Monoclinic Ba2Ga4TeSe7 from first principles

This crystal was modelled from SrGa2Te4 (Cccm) by replacing Sr by Ba, then replacing 87.5% of the Te by Se in an ordered pattern.

The DFT code relaxed the cell in HSE06, with the DFT code's soft PAW datasets, plane waves to 420 eV, Gaussian smearing of 0.02 eV, and energies, forces and stresses corrected to twice the k-points along each axis by r2SCAN's change. A copy was also relaxed with r2SCAN.

Computing times, on virtual CPUs of a shared AMD EPYC server
Method | k-points | One run
HSE06 | 4×4×2 | 85 s on 4 CPUs
r2SCAN | 5×5×2 | 2.2 min on 2 CPUs
One run is the wall time to compute the 14-atom cell from scratch, at fixed geometry with those k-points, plus any analysis of its bands, orbitals and charges, which differs between methods. Semilocal runs correct the energies, forces and stresses of HSE06 for a coarse k-mesh, and a single run's time leaves them out.

Spin-orbit coupling is left out of the properties listed below, though the crystal holds Te. The HSE06 k-mesh is coarse, which can put its gap about 0.05 eV off.

{"space_group": "Pm (No. 6)", "abc_angstrom": [6.367, 11.592, 6.547], "angles": [90, 118.37, 90], "sites": [["Ga", "1a", 0.2684, 0, 0.5184], ["Ga", "1a", 0.7479, 0, 0.4841], ["Ga", "1b", 0.7314, 0.5, 0.4764], ["Ga", "1b", 0.2341, 0.5, 0.5056], ["Ba", "2c", 0.0165, 0.2456, 0.0035], ["Se", "2c", 0.5091, 0.1587, 0.5038], ["Se", "2c", 0.9827, 0.3394, 0.4879], ["Se", "1a", 0.1504, 0, 0.8181], ["Se", "1a", 0.8666, 0, 0.1846], ["Se", "1b", 0.3182, 0.5, 0.1775], ["Te", "1b", 0.6665, 0.5, 0.845]]}

Property | Method and value
Band gap (eV) | HSE06 gives 2.44, r2SCAN gives 1.91
Formation energy (eV/atom) | HSE06 gives −1.215, r2SCAN gives −1.236
Volume per atom (Å³) | HSE06 gives 30.37, r2SCAN gives 30.24

In HSE06 the gap is indirect.

At 0 K, HSE06 finds no imaginary vibration at the zone centre. Its HSE06 energy of mixing from BaGa2Te4 and BaGa2Se4 in the Cccm structure is +7 meV/atom.